Relaxed structures: BaIr2O6

In BaIr2O6, a fraction x of the Ir atoms was replaced by Co. Every composition used one cell of 9 atoms with 2 of these sites, and the atoms and the lattice relaxed.

BaIr2O6 (P-31m), relaxed in LDA (VASP):
{"group": "P-31m", "cell": {"a": 5.304, "c": 5.337}, "sites": [["Ba", "1a", 0, 0, 0], ["Ir", "2d", "1/3", "2/3", 0.5], ["O", "6k", 0, 0.3932, 0.3008]]}

BaIr2O6 (P-31m), relaxed in mBEEF (VASP):
{"group": "P-31m", "cell": {"a": 5.317, "c": 5.574}, "sites": [["Ba", "1a", 0, 0, 0], ["Ir", "2d", "1/3", "2/3", 0.5], ["O", "6k", 0, 0.3957, 0.3088]]}

BaIr2O6 (P-31m), relaxed in LAK (VASP):
{"group": "P-31m", "cell": {"a": 5.38, "c": 5.552}, "sites": [["Ba", "1a", 0, 0, 0], ["Ir", "2d", "1/3", "2/3", 0.5], ["O", "6k", 0, 0.3957, 0.3044]]}

BaIr2O6 (P-31m), relaxed in HSE06 (our DFT code):
{"group": "P-31m", "cell": {"a": 5.29, "c": 5.564}, "sites": [["Ba", "1a", 0, 0, 0], ["Ir", "2d", "1/3", "2/3", 0.5], ["O", "6k", 0, 0.395, 0.3098]]}

BaCoIrO6 (P312), relaxed in PBEsol (our DFT code):
{"group": "P312", "cell": {"a": 5.082, "c": 5.543}, "sites": [["Ba", "1a", 0, 0, 0], ["Co", "1d", "1/3", "2/3", 0.5], ["Ir", "1f", "2/3", "1/3", 0.5], ["O", "6l", 0.0093, 0.4028, 0.3095]]}

BaCoIrO6 (P312), relaxed in LDA (VASP):
{"group": "P312", "cell": {"a": 5.055, "c": 5.44}, "sites": [["Ba", "1a", 0, 0, 0], ["Co", "1d", "1/3", "2/3", 0.5], ["Ir", "1f", "2/3", "1/3", 0.5], ["O", "6l", 0.012, 0.4045, 0.3064]]}

BaCoIrO6 (P312), relaxed in mBEEF (VASP):
{"group": "P312", "cell": {"a": 5.085, "c": 5.667}, "sites": [["Ba", "1a", 0, 0, 0], ["Co", "1d", "1/3", "2/3", 0.5], ["Ir", "1f", "2/3", "1/3", 0.5], ["O", "6l", 0.0067, 0.4021, 0.3134]]}

BaCoIrO6 (P312), relaxed in LAK (VASP):
{"group": "P312", "cell": {"a": 5.144, "c": 5.651}, "sites": [["Ba", "1a", 0, 0, 0], ["Co", "1d", "1/3", "2/3", 0.5], ["Ir", "1f", "2/3", "1/3", 0.5], ["O", "6l", 0.007, 0.4036, 0.3093]]}

BaCoIrO6 (P312), relaxed in HSE06 (our DFT code):
{"group": "P312", "cell": {"a": 5.065, "c": 5.648}, "sites": [["Ba", "1a", 0, 0, 0], ["Co", "1d", "1/3", "2/3", 0.5], ["Ir", "1f", "2/3", "1/3", 0.5], ["O", "6l", 0.0029, 0.4017, 0.3128]]}

BaCo2O6 (P-31m), spin-polarized, relaxed in PBEsol (our DFT code):
{"group": "P-31m", "cell": {"a": 4.88, "c": 5.676}, "sites": [["Ba", "1a", 0, 0, 0], ["Co", "2d", "1/3", "2/3", 0.5], ["O", "6k", 0, 0.3891, 0.3195]]}

BaCo2O6 (P-31m), spin-polarized, relaxed in LDA (VASP) (doubtful):
{"group": "P-31m", "cell": {"a": 4.836, "c": 5.438}, "sites": [["Ba", "1a", 0, 0, 0], ["Co", "2d", "1/3", "2/3", 0.5], ["O", "6k", 0, 0.4053, 0.3092]]}

BaCo2O6 (P-31m), spin-polarized, relaxed in mBEEF (VASP):
{"group": "P-31m", "cell": {"a": 4.878, "c": 5.799}, "sites": [["Ba", "1a", 0, 0, 0], ["Co", "2d", "1/3", "2/3", 0.5], ["O", "6k", 0, 0.3914, 0.3216]]}

BaCo2O6 (P-31m), spin-polarized, relaxed in HSE06 (our DFT code):
{"group": "P-31m", "cell": {"a": 4.88, "c": 5.727}, "sites": [["Ba", "1a", 0, 0, 0], ["Co", "2d", "1/3", "2/3", 0.5], ["O", "6k", 0, 0.4011, 0.318]]}
